Relaxed structures: Cd5STe4

In Cd5STe4, one Te atom in 12 (site 2 of 2) was replaced by Sb or Bi. All runs used one cell of 30 atoms, in which the atoms and the lattice relaxed.

Cd5STe4 (Cm), relaxed in r2SCAN:
{"group": "Cm", "cell": {"a": 7.838, "b": 22.764, "c": 4.54, "beta": 125.38}, "sites": [["Cd", "2a", 0.4592, 0, 0.9593], ["Cd", "4b", 0.0098, 0.0898, 0.0098], ["Cd", "4b", 0.012, 0.2991, 0.012], ["S", "2a", 0.2522, 0, 0.2523], ["Te", "4b", 0.247, 0.4048, 0.247], ["Te", "4b", 0.2505, 0.1952, 0.2505]]}

Cd5STe4 (Cm), relaxed in PBEsol:
{"group": "Cm", "cell": {"a": 7.761, "b": 22.521, "c": 4.491, "beta": 125.34}, "sites": [["Cd", "2a", 0.4592, 0, 0.9592], ["Cd", "4b", 0.0098, 0.0897, 0.0097], ["Cd", "4b", 0.012, 0.299, 0.012], ["S", "2a", 0.2526, 0, 0.2526], ["Te", "4b", 0.2469, 0.4047, 0.2469], ["Te", "4b", 0.2505, 0.1951, 0.2505]]}

Sb substituting for Te (site 2 of 2) in Cd5STe4 (Cm), 1 in 12, relaxed in r2SCAN:
30
Lattice="-4.5307 0.0106 -6.4181 -9.0346 -0.0051 6.3991 -2.2699 11.3715 -3.2246" pbc="T T T"
Cd -4.544 11.294 -6.192
Cd -9.046 11.367 -6.186
Te -6.787 2.167 -4.806
Te -6.79 6.918 -4.823
Cd -11.316 4.589 -3.311
Cd -6.79 4.558 -3.292
Cd -6.797 9.324 -3.3
Cd -11.372 9.363 -3.284
S -9.037 0.015 -1.647
S -4.541 0.005 -1.606
Te -4.526 4.438 -1.612
Te -13.564 4.451 -1.607
Te -9.058 4.453 -1.619
Sb -13.578 9.2 -1.619
Te -9.064 9.2 -1.613
Te -4.519 9.201 -1.622
Cd -13.546 2.042 -0.084
Cd -9.053 2.045 -0.086
Cd -4.529 2.045 -0.061
Cd -9.058 6.813 -0.081
Cd -4.507 6.815 -0.107
Cd -13.557 6.875 -0.149
Cd -9.05 11.365 0.234
Te -11.302 2.154 1.619
Te -6.795 2.169 1.617
Te -11.323 6.913 1.596
Te -6.775 6.939 1.578
Cd -11.283 4.555 3.12
Cd -11.225 9.352 3.114
S -9.042 0.012 4.772

Sb substituting for Te (site 2 of 2) in Cd5STe4 (Cm), 1 in 12, relaxed in PBEsol:
30
Lattice="-4.4833 0.009 -6.3537 -8.9399 -0.0029 6.3348 -2.2468 11.2521 -3.1893" pbc="T T T"
Cd -8.951 11.248 -6.122
Cd -4.499 11.178 -6.126
Te -6.715 2.147 -4.757
Te -6.718 6.848 -4.775
Cd -11.198 4.543 -3.276
Cd -6.72 4.513 -3.258
Cd -6.726 9.227 -3.264
Cd -11.251 9.265 -3.247
S -8.941 0.014 -1.631
S -4.492 0.006 -1.592
Te -13.424 4.402 -1.591
Te -8.964 4.405 -1.599
Te -4.479 4.39 -1.596
Sb -13.437 9.105 -1.601
Te -8.969 9.102 -1.594
Te -4.471 9.105 -1.603
Cd -13.402 2.019 -0.083
Cd -8.957 2.021 -0.084
Cd -4.483 2.023 -0.059
Cd -8.961 6.741 -0.076
Cd -4.462 6.743 -0.104
Cd -13.417 6.796 -0.147
Cd -8.955 11.244 0.236
Te -11.183 2.134 1.604
Te -6.725 2.148 1.604
Te -11.207 6.847 1.58
Te -6.702 6.872 1.567
Cd -11.165 4.512 3.086
Cd -11.113 9.255 3.083
S -8.949 0.012 4.721

Bi substituting for Te (site 2 of 2) in Cd5STe4 (Cm), 1 in 12, relaxed in r2SCAN:
30
Lattice="-4.5299 0.009 -6.4527 -9.0523 0.0082 6.4474 -2.2794 11.3572 -3.2322" pbc="T T T"
Cd -4.586 11.319 -6.144
Te -6.788 2.181 -4.832
Te -6.811 6.922 -4.827
Cd -11.329 4.595 -3.314
Cd -6.805 4.559 -3.294
Cd -11.354 9.344 -3.348
Cd -6.819 9.32 -3.282
Cd -6.779 0.014 -2.986
S -9.042 0.031 -1.672
S -4.568 0.022 -1.583
Te -9.073 4.448 -1.619
Te -4.527 4.432 -1.627
Te -13.577 4.455 -1.607
Bi -13.592 9.207 -1.599
Te -9.092 9.199 -1.603
Te -4.527 9.2 -1.619
Cd -9.058 2.041 -0.084
Cd -13.564 2.06 -0.062
Cd -13.578 6.817 -0.056
Cd -9.071 6.806 -0.077
Cd -4.507 6.803 -0.113
Cd -4.547 2.065 -0.036
Te -11.31 2.136 1.63
Te -6.814 2.181 1.635
Te -11.317 6.898 1.632
Te -6.776 6.923 1.571
Cd -11.293 9.359 3.111
Cd -11.3 4.531 3.156
Cd -6.796 0.009 3.477
S -9.059 0.048 4.805

Bi substituting for Te (site 2 of 2) in Cd5STe4 (Cm), 1 in 12, relaxed in PBEsol:
30
Lattice="-4.4851 0.0063 -6.3759 -8.96 0.0079 6.3687 -2.2544 11.2556 -3.1908" pbc="T T T"
Cd -4.532 11.224 -6.084
Te -6.719 2.162 -4.773
Te -6.742 6.861 -4.769
Cd -6.735 4.52 -3.254
Cd -11.213 4.552 -3.275
Cd -11.23 9.266 -3.299
Cd -6.741 9.24 -3.246
Cd -6.708 0.014 -2.949
S -8.949 0.03 -1.65
S -4.516 0.023 -1.571
Te -13.443 4.396 -1.592
Te -8.981 4.408 -1.596
Te -4.482 4.393 -1.604
Bi -13.455 9.109 -1.573
Te -8.991 9.114 -1.582
Te -4.48 9.117 -1.593
Cd -13.425 2.027 -0.063
Cd -8.967 2.023 -0.08
Cd -13.45 6.73 -0.07
Cd -8.976 6.746 -0.074
Cd -4.466 6.742 -0.106
Cd -4.499 2.044 -0.038
Te -11.197 2.132 1.612
Te -6.743 2.162 1.619
Te -11.212 6.843 1.603
Te -6.709 6.868 1.563
Cd -11.189 4.502 3.111
Cd -11.183 9.267 3.075
Cd -6.724 0.005 3.438
S -8.965 0.038 4.746
